Computed properties of Sn3NbS2Se3 (P3m1)

This crystal was built from Pt3TeS2Se3 (P3m1; itself made from PtSe2 by substitution) by replacing Pt by Sn, then replacing Te by Nb.

How was it computed?
Structure relaxed by r2SCAN+rVV10 in our DFT code. Also run on that structure: the hybrid HSE06 (VASP). Relaxed separately: rVV10 (our DFT code).

Computing times, on virtual CPUs of a shared Intel Xeon server
Method | k-points | One run
r2SCAN+rVV10 (our DFT code) | 9×9×2 | 1.7 min on 1 CPU
rVV10 (our DFT code) | 9×9×2 | 65 s on 1 CPU
r2SCAN (our DFT code) | 9×9×2 | 88 s on 1 CPU
v2-sregTM (VASP) | 9×9×2 | not given
HSE06 (VASP) | 8×8×2 | not given
PBEsol+DMFT (w2dynamics) | 10×10×2 | not given
One run is the wall time to compute the 9-atom cell from scratch, at fixed geometry with those k-points, plus any analysis of its bands, orbitals and charges, which differs between methods. HSE06 (VASP) takes its exact exchange from every second k-point along each axis. DMFT's k-points and times are for primitive cells, which can have fewer atoms, and one run covers its bands and all the iterations of its loop.

An atom moved by 1.3 Å as the cell relaxed, so its bonds may not be those that it was built with. The formation energy's elemental references include the S8 molecule. HSE06 tends to make a metal's bands too wide and its moments too large, so a GGA is often nearer to measurement. The density of states is a broadened average over interpolated bands, and can be 20% or more from the value at the Fermi level itself.

What does the calculation predict?
Method | Formation energy (eV/atom) | Volume per atom (Å³) | Bulk modulus (GPa) | Density of states at E_F (states/eV per atom)
r2SCAN+rVV10 | −0.430 | 24.49 | n/a | 0.32
HSE06 | n/a | n/a | n/a | 0.19
rVV10 | −0.332 | 25.29 | 34 | 0.40

It has no band gap in r2SCAN+rVV10, and the states at the Fermi level are mainly Nb d and Se p. It has none in HSE06 either. Dynamical mean-field theory (PBEsol+DMFT in w2dynamics; U = 3 eV and J = 0.48 eV on Nb d; a static U of 3 eV on S p and 3 eV on Se p) describes the paramagnet at 600 K. Such results depend on U and J, and some true Mott insulators stay metals. The paramagnet is a Fermi liquid. It has a mass enhancement of 1.2 and no large unscreened d moment.

What is known of its stability?
At 0 K, r2SCAN+rVV10 finds no imaginary vibration at the zone centre.

Where are the atoms?
{"space_group": "P3m1 (No. 156)", "abc_angstrom": [3.638, 3.638, 19.229], "angles": [90, 90, 120], "sites": [["S", "1a", 0, 0, 0.2519], ["S", "1c", 0.6667, 0.3333, 0.4053], ["Se", "1c", 0.6667, 0.3333, 0.0926], ["Se", "1a", 0, 0, 0.5669], ["Se", "1c", 0.6667, 0.3333, 0.8109], ["Nb", "1a", 0, 0, 0.8872], ["Sn", "1b", 0.3333, 0.6667, 0.0055], ["Sn", "1b", 0.3333, 0.6667, 0.3284], ["Sn", "1b", 0.3333, 0.6667, 0.6514]]}